Ru2RhAl (P4/mmm)

Ru2RhAl was modelled from Pt2CuAl (P4/mmm) by replacing Pt by Ru, then replacing Cu by Rh.

How was it computed?
The geometry is from r2SCAN (VASP, 500 eV cutoff) under symmetry constraints. Single-point runs followed with the hybrid HSE06 (VASP) and PBEsol+SOC (VASP). Values from PBEsol (VASP) follow a separate relaxation.

Computing times, on virtual CPUs of a shared Intel Xeon server
Method | k-points | One run
r2SCAN (VASP) | 9×9×12 | not given
r2SCAN (GPAW) | 9×9×12 | 2.9 min on 6 CPUs
PBEsol (VASP) | 9×9×12 | not given
PBEsol+SOC (VASP) | 9×9×12 | not given
rSCAN (GPAW) | 9×9×12 | 7.3 min on 2 CPUs
HSE06 (VASP) | 8×8×10 | not given
RPA@r2SCAN (VASP) | n/a | not given
One run is the wall time to compute the 4-atom cell from scratch, at fixed geometry with those k-points, plus any analysis of its bands, orbitals and charges, which differs between methods. HSE06 (VASP) takes its exact exchange from every second k-point along each axis. The RPA's time for a cell covers about twenty starts of its program, on the primitive cell and several k-meshes, which count as one run.

A machine-learned potential finds that this structure, once disturbed, distorts and gains at least 88 meV per atom. The Fermi velocity is from interpolated bands, which at times puts it 10 to 20% too low. HSE06 tends to make a metal's bands too wide and its moments too large, so a GGA is often nearer to measurement. The density of states is a broadened average over interpolated bands, and can be 20% or more from the value at the Fermi level itself.

Where are the atoms?
The crystal is tetragonal, P4/mmm (No. 123), with a = 4.358 Å, c = 2.889 Å. Its sites are Al 1c (1/2, 1/2, 0); Rh 1a (0, 0, 0); Ru 2e (0, 1/2, 1/2).

What is known of its stability?
At 0 K, PBEsol finds it unstable, with imaginary vibration at the zone centre (down to 81i cm⁻¹). The RPA's numerical error is about 5 meV per atom in a crystal with a clear gap and 15 in one without, or at times three times that, so it doesn't resolve smaller differences. In RPA@r2SCAN (VASP), at the r2SCAN geometry, this crystal's formation energy from the elements is −0.123 eV/atom.

What does the calculation predict?
Formation energy (eV/atom): r2SCAN gives −0.134, PBEsol gives −0.088
Volume per atom (Å³): r2SCAN gives 13.71, PBEsol gives 13.53
Bulk modulus (GPa): r2SCAN gives 256, PBEsol gives 260
Density of states at E_F (states/eV per atom): r2SCAN gives 1.17, HSE06 gives 0.54, PBEsol gives 1.26, PBEsol+SOC gives 1.29
Shear modulus (GPa): r2SCAN gives 96, PBEsol gives 91
Debye temperature from elasticity (K): r2SCAN gives 432, PBEsol gives 419
Highest phonon at Γ (cm⁻¹): PBEsol gives 308
Mean Fermi velocity (10⁵ m/s): r2SCAN gives 3.2, HSE06 gives 6.3, PBEsol gives 2.9

It has no band gap in r2SCAN, and the states at the Fermi level are mainly Ru d and Rh d. It has none in HSE06 either.